Cs2AgTlCl6 (P4/mmm)

Cs2AgTlCl6 was modelled from Cs2LiGaCl6 (P4/mmm; itself made from CsPbBr3 by substitution) by replacing Li by Ag, then replacing Ga by Tl.

PBEsol: plane-wave DFT (VASP), gave the structure
SevenNet-0: machine-learned potential, relaxed for itself

Computing times, on virtual CPUs of a shared server
Method | k-points | One run
PBEsol (VASP) | 6×6×3 | 2.1 min on 2 CPUs
HSE06 (VASP) | 3×3×2 | 4.8 min on 8 CPUs
SevenNet-0 | n/a | under 1 s on 1 CPU
One run is the wall time to compute the 10-atom cell from scratch, at fixed geometry with those k-points, plus any analysis of its bands, orbitals and charges, which differs between methods.

A machine-learned potential finds that this structure, once disturbed, distorts and gains at least 10 meV per atom. The density of states is a broadened average over interpolated bands, and can be 20% or more from the value at the Fermi level itself.

The crystal is tetragonal (P4/mmm). Its primitive cell in POSCAR format:
Cs2AgTlCl6
1.0
5.2465 0 0
0 5.2465 0
0 0 10.5467
Ag Cl Tl Cs
1 6 1 2
Direct
0.5 0.5 0.5
0.5 0 0
0 0.5 0
0.5 0.5 0.7515
0.5 0 0.5
0 0.5 0.5
0.5 0.5 0.2485
0.5 0.5 0
0 0 0.7286
0 0 0.2714

Formation energy (eV/atom): PBEsol gives −1.260, SevenNet-0 gives −1.295
Volume per atom (Å³): PBEsol gives 29.03, SevenNet-0 gives 32.07
Bulk modulus (GPa): SevenNet-0 gives 21
Density of states at E_F (states/eV per atom): PBEsol gives 0.13

It has no band gap in PBEsol, and the states at the Fermi level are mainly Cl p and Ag d.

At 0 K, SevenNet-0 finds it unstable, with imaginary vibration in a supercell of 40 atoms (down to 72i cm⁻¹).